Relaxed structures: Ir2Pt2GeSi3

Biaxial strain was applied to Ir2Pt2GeSi3 in the (001) plane. Positive strain is tensile. Indices refer to the conventional cell of the ordered crystal (Pm). The atoms and the rest of the lattice relaxed, so that the only stress is the imposed one.

Ir2Pt2GeSi3 (Pm), relaxed in r2SCAN (VASP):
{"group": "Pm", "cell": {"a": 5.495, "b": 3.574, "c": 6.115, "beta": 90.13}, "sites": [["Ge", "1b", 0.8216, 0.5, 0.5748], ["Ir", "1b", 0.005, 0.5, 0.2006], ["Ir", "1b", 0.5012, 0.5, 0.2895], ["Pt", "1a", 0.4861, 0, 0.6995], ["Pt", "1a", 0.9948, 0, 0.8142], ["Si", "1a", 0.1884, 0, 0.4058], ["Si", "1a", 0.6837, 0, 0.0885], ["Si", "1b", 0.3191, 0.5, 0.9272]]}

Ir2Pt2GeSi3 (Pm), -1% biaxial strain in the (001) plane, relaxed in r2SCAN (VASP):
{"group": "Pm", "cell": {"a": 5.44, "b": 3.538, "c": 6.169, "beta": 90.23}, "sites": [["Ge", "1b", 0.8223, 0.5, 0.5726], ["Ir", "1b", 0.0034, 0.5, 0.1999], ["Ir", "1b", 0.5, 0.5, 0.2899], ["Pt", "1a", 0.4872, 0, 0.7009], ["Pt", "1a", 0.9953, 0, 0.8135], ["Si", "1a", 0.1891, 0, 0.407], ["Si", "1a", 0.684, 0, 0.0872], ["Si", "1b", 0.3189, 0.5, 0.929]]}

Ir2Pt2GeSi3 (Pm), -1% biaxial strain in the (001) plane, relaxed in PBE (VASP):
{"group": "Pm", "cell": {"a": 5.467, "b": 3.566, "c": 6.213, "beta": 90.3}, "sites": [["Ge", "1b", 0.8225, 0.5, 0.5736], ["Ir", "1b", 0.0032, 0.5, 0.1997], ["Ir", "1b", 0.4997, 0.5, 0.2893], ["Pt", "1a", 0.4863, 0, 0.7002], ["Pt", "1a", 0.9952, 0, 0.8158], ["Si", "1a", 0.1905, 0, 0.405], ["Si", "1a", 0.6846, 0, 0.0884], ["Si", "1b", 0.318, 0.5, 0.928]]}

Ir2Pt2GeSi3 (Pm), +1% biaxial strain in the (001) plane, relaxed in r2SCAN (VASP):
{"group": "Pm", "cell": {"a": 5.55, "b": 3.61, "c": 6.061, "beta": 90.03}, "sites": [["Ge", "1b", 0.8209, 0.5, 0.5771], ["Ir", "1b", 0.007, 0.5, 0.2014], ["Ir", "1b", 0.5028, 0.5, 0.2889], ["Pt", "1a", 0.4848, 0, 0.6981], ["Pt", "1a", 0.9941, 0, 0.8149], ["Si", "1a", 0.1875, 0, 0.4046], ["Si", "1a", 0.6832, 0, 0.0895], ["Si", "1b", 0.3196, 0.5, 0.9255]]}

Ir2Pt2GeSi3 (Pm), +1% biaxial strain in the (001) plane, relaxed in PBE (VASP):
{"group": "Pm", "cell": {"a": 5.578, "b": 3.638, "c": 6.099, "beta": 90.08}, "sites": [["Ge", "1b", 0.8211, 0.5, 0.5783], ["Ir", "1b", 0.0064, 0.5, 0.2011], ["Ir", "1b", 0.5021, 0.5, 0.2883], ["Pt", "1a", 0.4844, 0, 0.6974], ["Pt", "1a", 0.9947, 0, 0.8171], ["Si", "1a", 0.1887, 0, 0.4025], ["Si", "1a", 0.6839, 0, 0.0908], ["Si", "1b", 0.3187, 0.5, 0.9244]]}

Ir2Pt2GeSi3 (Pm), +2% biaxial strain in the (001) plane, relaxed in r2SCAN (VASP):
{"group": "Pm", "cell": {"a": 5.605, "b": 3.646, "c": 6.01, "beta": 90.06}, "sites": [["Ge", "1b", 0.8204, 0.5, 0.4206], ["Ir", "1b", 0.0093, 0.5, 0.7978], ["Ir", "1b", 0.5047, 0.5, 0.7118], ["Pt", "1a", 0.4833, 0, 0.3034], ["Pt", "1a", 0.9933, 0, 0.1842], ["Si", "1a", 0.1865, 0, 0.5964], ["Si", "1a", 0.6825, 0, 0.9097], ["Si", "1b", 0.32, 0.5, 0.0762]]}

Ir2Pt2GeSi3 (Pm), +2% biaxial strain in the (001) plane, relaxed in PBE (VASP):
{"group": "Pm", "cell": {"a": 5.633, "b": 3.674, "c": 6.045, "beta": 90.04}, "sites": [["Ge", "1b", 0.8204, 0.5, 0.4193], ["Ir", "1b", 0.0085, 0.5, 0.798], ["Ir", "1b", 0.5038, 0.5, 0.7123], ["Pt", "1a", 0.4831, 0, 0.3041], ["Pt", "1a", 0.9942, 0, 0.182], ["Si", "1a", 0.1876, 0, 0.5985], ["Si", "1a", 0.6832, 0, 0.9083], ["Si", "1b", 0.3192, 0.5, 0.0775]]}

Ir2Pt2GeSi3 (Pm), +2% biaxial strain in the (001) plane, other dimensions held, relaxed in r2SCAN (VASP):
{"group": "Pm", "cell": {"a": 5.605, "b": 3.646, "c": 6.114, "beta": 90.13}, "sites": [["Ge", "1b", 0.8201, 0.5, 0.5775], ["Ir", "1b", 0.0109, 0.5, 0.2039], ["Ir", "1b", 0.5066, 0.5, 0.2858], ["Pt", "1a", 0.4802, 0, 0.6981], ["Pt", "1a", 0.99, 0, 0.8165], ["Si", "1a", 0.1899, 0, 0.4027], ["Si", "1a", 0.6845, 0, 0.0902], ["Si", "1b", 0.3178, 0.5, 0.9252]]}

Ir2Pt2GeSi3 (Pm), +2% biaxial strain in the (001) plane, other dimensions held, relaxed in PBE (VASP):
{"group": "Pm", "cell": {"a": 5.633, "b": 3.674, "c": 6.155, "beta": 90.19}, "sites": [["Ge", "1b", 0.8202, 0.5, 0.5789], ["Ir", "1b", 0.0104, 0.5, 0.2038], ["Ir", "1b", 0.5059, 0.5, 0.2851], ["Pt", "1a", 0.4795, 0, 0.6973], ["Pt", "1a", 0.9904, 0, 0.8191], ["Si", "1a", 0.1917, 0, 0.4001], ["Si", "1a", 0.6853, 0, 0.0916], ["Si", "1b", 0.3166, 0.5, 0.924]]}
